Relaxed structures: Mo3Se4Te2

In Mo3Se4Te2 at 3 GPa, every Mo atom was replaced by Ti, Sn, W or Re. Each began in the structure of Mo3Se4Te2, and the atoms and the lattice relaxed at 3 GPa within its symmetry.

Mo3Se4Te2 (P3m1), at 3 GPa, relaxed in r2SCAN+D3(BJ) (VASP):
{"group": "P3m1", "cell": {"a": 3.337, "c": 19.935}, "sites": [["Mo", "1a", 0, 0, 0.0005], ["Mo", "1a", 0, 0, 0.3588], ["Mo", "1b", "1/3", "2/3", 0.6703], ["Se", "1a", 0, 0, 0.5883], ["Se", "1a", 0, 0, 0.7525], ["Se", "1b", "1/3", "2/3", 0.2767], ["Se", "1b", "1/3", "2/3", 0.4409], ["Te", "1b", "1/3", "2/3", 0.094], ["Te", "1b", "1/3", "2/3", 0.907]]}

Ti3Se4Te2 (P3m1), at 3 GPa, relaxed in r2SCAN+D3(BJ) (VASP):
{"group": "P3m1", "cell": {"a": 3.509, "c": 19.208}, "sites": [["Se", "1a", 0, 0, 0.5875], ["Se", "1a", 0, 0, 0.7513], ["Se", "1b", "1/3", "2/3", 0.276], ["Se", "1b", "1/3", "2/3", 0.4398], ["Te", "1b", "1/3", "2/3", 0.0972], ["Te", "1b", "1/3", "2/3", 0.9076], ["Ti", "1a", 0, 0, 0.0027], ["Ti", "1a", 0, 0, 0.3576], ["Ti", "1b", "1/3", "2/3", 0.6691]]}

Ti3Se4Te2 (P3m1), at 3 GPa, relaxed in rev-vdW-DF2 (VASP):
{"group": "P3m1", "cell": {"a": 3.485, "c": 19.227}, "sites": [["Se", "1a", 0, 0, 0.5861], ["Se", "1a", 0, 0, 0.7518], ["Se", "1b", "1/3", "2/3", 0.2756], ["Se", "1b", "1/3", "2/3", 0.4412], ["Te", "1b", "1/3", "2/3", 0.0993], ["Te", "1b", "1/3", "2/3", 0.9055], ["Ti", "1a", 0, 0, 0.0028], ["Ti", "1a", 0, 0, 0.3581], ["Ti", "1b", "1/3", "2/3", 0.6684]]}

Sn3Se4Te2 (P3m1), at 3 GPa, relaxed in r2SCAN+D3(BJ) (VASP):
{"group": "P3m1", "cell": {"a": 3.872, "c": 18.128}, "sites": [["Se", "1a", 0, 0, 0.5766], ["Se", "1a", 0, 0, 0.7668], ["Se", "1b", "1/3", "2/3", 0.2589], ["Se", "1b", "1/3", "2/3", 0.4476], ["Sn", "1a", 0, 0, 0.0004], ["Sn", "1a", 0, 0, 0.3583], ["Sn", "1b", "1/3", "2/3", 0.6691], ["Te", "1b", "1/3", "2/3", 0.1146], ["Te", "1b", "1/3", "2/3", 0.8966]]}

Sn3Se4Te2 (P3m1), at 3 GPa, relaxed in rev-vdW-DF2 (VASP):
{"group": "P3m1", "cell": {"a": 3.897, "c": 18.155}, "sites": [["Se", "1a", 0, 0, 0.5738], ["Se", "1a", 0, 0, 0.7676], ["Se", "1b", "1/3", "2/3", 0.2604], ["Se", "1b", "1/3", "2/3", 0.4514], ["Sn", "1a", 0, 0, 0.3599], ["Sn", "1a", 0, 0, 0.9997], ["Sn", "1b", "1/3", "2/3", 0.6681], ["Te", "1b", "1/3", "2/3", 0.1145], ["Te", "1b", "1/3", "2/3", 0.8935]]}

W3Se4Te2 (P3m1), at 3 GPa, relaxed in r2SCAN+D3(BJ) (VASP):
{"group": "P3m1", "cell": {"a": 3.336, "c": 20.035}, "sites": [["Se", "1a", 0, 0, 0.5884], ["Se", "1a", 0, 0, 0.7526], ["Se", "1b", "1/3", "2/3", 0.2765], ["Se", "1b", "1/3", "2/3", 0.4407], ["Te", "1b", "1/3", "2/3", 0.094], ["Te", "1b", "1/3", "2/3", 0.9071], ["W", "1a", 0, 0, 0.0006], ["W", "1a", 0, 0, 0.3586], ["W", "1b", "1/3", "2/3", 0.6704]]}

W3Se4Te2 (P3m1), at 3 GPa, relaxed in rev-vdW-DF2 (VASP):
{"group": "P3m1", "cell": {"a": 3.338, "c": 20.046}, "sites": [["Se", "1a", 0, 0, 0.5875], ["Se", "1a", 0, 0, 0.7538], ["Se", "1b", "1/3", "2/3", 0.2758], ["Se", "1b", "1/3", "2/3", 0.442], ["Te", "1b", "1/3", "2/3", 0.0946], ["Te", "1b", "1/3", "2/3", 0.9055], ["W", "1a", 0, 0, 0.0001], ["W", "1a", 0, 0, 0.3589], ["W", "1b", "1/3", "2/3", 0.6706]]}

Re3Se4Te2 (P3m1), at 3 GPa, relaxed in r2SCAN+D3(BJ) (VASP):
{"group": "P3m1", "cell": {"a": 3.389, "c": 19.403}, "sites": [["Re", "1a", 0, 0, 0.0005], ["Re", "1a", 0, 0, 0.3598], ["Re", "1b", "1/3", "2/3", 0.6691], ["Se", "1a", 0, 0, 0.5892], ["Se", "1a", 0, 0, 0.7495], ["Se", "1b", "1/3", "2/3", 0.2796], ["Se", "1b", "1/3", "2/3", 0.4398], ["Te", "1b", "1/3", "2/3", 0.0954], ["Te", "1b", "1/3", "2/3", 0.9061]]}

Re3Se4Te2 (P3m1), at 3 GPa, relaxed in rev-vdW-DF2 (VASP):
{"group": "P3m1", "cell": {"a": 3.292, "c": 19.861}, "sites": [["Re", "1a", 0, 0, 0.0012], ["Re", "1a", 0, 0, 0.3589], ["Re", "1b", "1/3", "2/3", 0.6693], ["Se", "1a", 0, 0, 0.5845], ["Se", "1a", 0, 0, 0.7524], ["Se", "1b", "1/3", "2/3", 0.2754], ["Se", "1b", "1/3", "2/3", 0.4436], ["Te", "1b", "1/3", "2/3", 0.0994], ["Te", "1b", "1/3", "2/3", 0.9042]]}
